Relaxed structures: Au2Al

Films of Au2Al with (110) faces were cut to different thicknesses. Each has the bulk's composition, and bare surfaces. The in-plane lattice was held at the bulk's, and all atoms relaxed.

Au2Al (Fm-3m), relaxed in r2SCAN:
{"group": "Fm-3m", "cell": {"a": 6.041}, "sites": [["Al", "4a", 0, 0, 0], ["Au", "8c", 0.25, 0.25, 0.25]]}

Au2Al (Fm-3m), relaxed in PBEsol:
{"group": "Fm-3m", "cell": {"a": 6.009}, "sites": [["Al", "4a", 0, 0, 0], ["Au", "8c", 0.25, 0.25, 0.25]]}

The (110) surface of Au2Al (Fm-3m), 4.2 Å film, relaxed in r2SCAN:
6
Lattice="4.2719 0 0 0 6.0414 0 0 0 15.1245" pbc="T T F"
Au 0 1.549 6.365
Au 0 4.493 6.365
Al 2.136 3.021 6.726
Al 0 0 8.399
Au 2.136 1.472 8.759
Au 2.136 4.569 8.759

The (110) surface of Au2Al (Fm-3m), 4.2 Å film, relaxed in PBEsol:
6
Lattice="4.2489 0 0 0 6.0089 0 0 0 15.1245" pbc="T T F"
Au 0 1.528 6.422
Au 0 4.481 6.422
Al 2.124 3.004 6.646
Al 0 0 8.479
Au 2.124 1.476 8.702
Au 2.124 4.533 8.702

The (110) surface of Au2Al (Fm-3m), 8.5 Å film, relaxed in r2SCAN:
12
Lattice="4.2719 0 0 0 6.0414 0 0 0 19.3736" pbc="T T F"
Al 2.136 3.021 6.497
Au 0 1.586 6.557
Au 0 4.456 6.557
Al 0 0 8.549
Au 2.136 1.519 8.661
Au 2.136 4.523 8.661
Au 0 1.502 10.713
Au 0 4.539 10.713
Al 2.136 3.021 10.825
Au 2.136 1.435 12.817
Au 2.136 4.607 12.817
Al 0 0 12.877

The (110) surface of Au2Al (Fm-3m), 8.5 Å film, relaxed in PBEsol:
12
Lattice="4.2489 0 0 0 6.0089 0 0 0 19.3736" pbc="T T F"
Al 2.124 3.004 6.488
Au 0 1.575 6.588
Au 0 4.434 6.588
Al 0 0 8.575
Au 2.124 1.511 8.659
Au 2.124 4.497 8.659
Au 0 1.493 10.714
Au 0 4.516 10.714
Al 2.124 3.004 10.799
Au 2.124 1.43 12.786
Au 2.124 4.579 12.786
Al 0 0 12.886

The (110) surface of Au2Al (Fm-3m), 12.7 Å film, relaxed in r2SCAN:
18
Lattice="4.2719 0 0 0 6.0414 0 0 0 23.6227" pbc="T T F"
Au 0 1.579 6.54
Al 2.136 3.021 6.51
Au 0 4.462 6.54
Al 0 0 8.557
Au 2.136 1.499 8.64
Au 2.136 4.543 8.64
Au 0 1.505 10.724
Au 0 4.537 10.724
Al 2.136 3.021 10.766
Al 0 0 12.857
Au 2.136 1.516 12.898
Au 2.136 4.525 12.898
Au 0 1.522 14.983
Au 0 4.519 14.983
Al 2.136 3.021 15.065
Al 0 0 17.113
Au 2.136 1.441 17.083
Au 2.136 4.6 17.083

The (110) surface of Au2Al (Fm-3m), 12.7 Å film, relaxed in PBEsol:
18
Lattice="4.2489 0 0 0 6.0089 0 0 0 23.6227" pbc="T T F"
Al 2.124 3.004 6.514
Au 0 1.565 6.578
Au 0 4.444 6.578
Al 0 0 8.591
Au 2.124 1.495 8.652
Au 2.124 4.514 8.652
Au 0 1.498 10.733
Au 0 4.511 10.733
Al 2.124 3.004 10.769
Al 0 0 12.853
Au 2.124 1.506 12.889
Au 2.124 4.503 12.889
Au 0 1.51 14.971
Al 2.124 3.004 15.032
Au 0 4.499 14.971
Au 2.124 1.439 17.045
Au 2.124 4.569 17.045
Al 0 0 17.109

The (110) surface of Au2Al (Fm-3m), 17.0 Å film, relaxed in r2SCAN:
24
Lattice="4.2719 0 0 0 6.0414 0 0 0 27.8717" pbc="T T F"
Au 0 1.582 6.543
Al 2.136 3.021 6.503
Au 0 4.46 6.543
Al 0 0 8.557
Au 2.136 1.502 8.638
Au 2.136 4.539 8.638
Au 0 1.498 10.719
Au 0 4.544 10.719
Al 2.136 3.021 10.755
Al 0 0 12.865
Au 2.136 1.507 12.87
Au 2.136 4.534 12.87
Au 0 1.513 15.002
Al 2.136 3.021 15.007
Au 0 4.528 15.002
Al 0 0 17.116
Au 2.136 1.523 17.153
Au 2.136 4.518 17.153
Au 0 1.519 19.234
Au 0 4.523 19.234
Al 2.136 3.021 19.315
Au 2.136 1.439 21.329
Au 2.136 4.602 21.329
Al 0 0 21.369

The (110) surface of Au2Al (Fm-3m), 17.0 Å film, relaxed in PBEsol:
24
Lattice="4.2489 0 0 0 6.0089 0 0 0 27.8717" pbc="T T F"
Al 2.124 3.004 6.52
Au 0 1.569 6.595
Au 0 4.439 6.595
Al 0 0 8.603
Au 2.124 1.497 8.663
Au 2.124 4.511 8.663
Au 0 1.492 10.739
Au 0 4.517 10.739
Al 2.124 3.004 10.772
Al 0 0 12.872
Au 2.124 1.499 12.875
Au 2.124 4.51 12.875
Au 0 1.506 14.996
Al 2.124 3.004 14.999
Au 0 4.503 14.996
Al 0 0 17.1
Au 2.124 1.512 17.132
Au 2.124 4.496 17.132
Au 0 1.507 19.209
Au 0 4.502 19.209
Al 2.124 3.004 19.269
Au 2.124 1.435 21.277
Au 2.124 4.574 21.277
Al 0 0 21.351
